Crystal record: Zn4Mg3Se3Te4 (R3m)

This crystal was modelled from Cd4Hg3Se3Te4 (R3m; itself made from CdTe by substitution) by replacing Cd by Zn, then replacing Hg by Mg.

The geometry is from r2SCAN (VASP, 450 eV cutoff) under symmetry constraints. Single-point runs followed with the hybrid HSE06 (VASP). Values from PBEsol (VASP) and the machine-learned potential PET-MAD-S 1.6 follow a separate relaxation.

Computing times, on virtual CPUs of a shared AMD EPYC server
Method | k-points | One run
r2SCAN (VASP) | 7×7×7 | 5.7 min on 16 CPUs
PBEsol (VASP) | 7×7×7 | 2.6 min on 8 CPUs
HSE06 (VASP) | 4×4×4 | 34 min on 16 CPUs
PET-MAD-S 1.6 | n/a | under 1 s on 1 CPU
One run is the wall time to compute the 14-atom cell from scratch, at fixed geometry with those k-points, plus any analysis of its bands, orbitals and charges, which differs between methods.

Spin-orbit coupling is left out of the properties listed below, though the crystal holds Te.

Property | r2SCAN | HSE06 | PBEsol | PET-MAD-S 1.6
Band gap (eV) | 1.03 | 1.49 | 0.46 | n/a
Formation energy (eV/atom) | −0.839 | n/a | −0.640 | −0.867
Volume per atom (Å³) | 27.90 | n/a | 27.48 | 27.89
Bulk modulus (GPa) | n/a | n/a | n/a | 44
Harmonic-mean electron mass (m_e) | 0.156 | n/a | 0.110 | n/a
Harmonic-mean hole mass (m_e) | 0.42 | n/a | 0.33 | n/a

In r2SCAN the gap is direct; the valence edge is mainly Te p; the conduction edge is mainly Zn s and Se s.

At 0 K, PET-MAD-S 1.6 finds no imaginary vibration in a supercell of 56 atoms.

data_Zn4Mg3Se3Te4
_symmetry_space_group_name_H-M 'R3m'
_symmetry_Int_Tables_number 160
_cell_length_a 4.273
_cell_length_b 4.273
_cell_length_c 74.113
_cell_angle_alpha 90
_cell_angle_beta 90
_cell_angle_gamma 120
loop_
_atom_site_label
_atom_site_fract_x
_atom_site_fract_y
_atom_site_fract_z
Se1 0 0 0.4677
Se2 0 0 0.8961
Se3 0 0 0.6054
Zn1 0 0 0.996
Zn2 0 0 0.1441
Zn3 0 0 0.5723
Zn4 0 0 0.2815
Te1 0 0 0.0315
Te2 0 0 0.7509
Te3 0 0 0.1796
Te4 0 0 0.317
Mg1 0 0 0.7135
Mg2 0 0 0.4331
Mg3 0 0 0.8615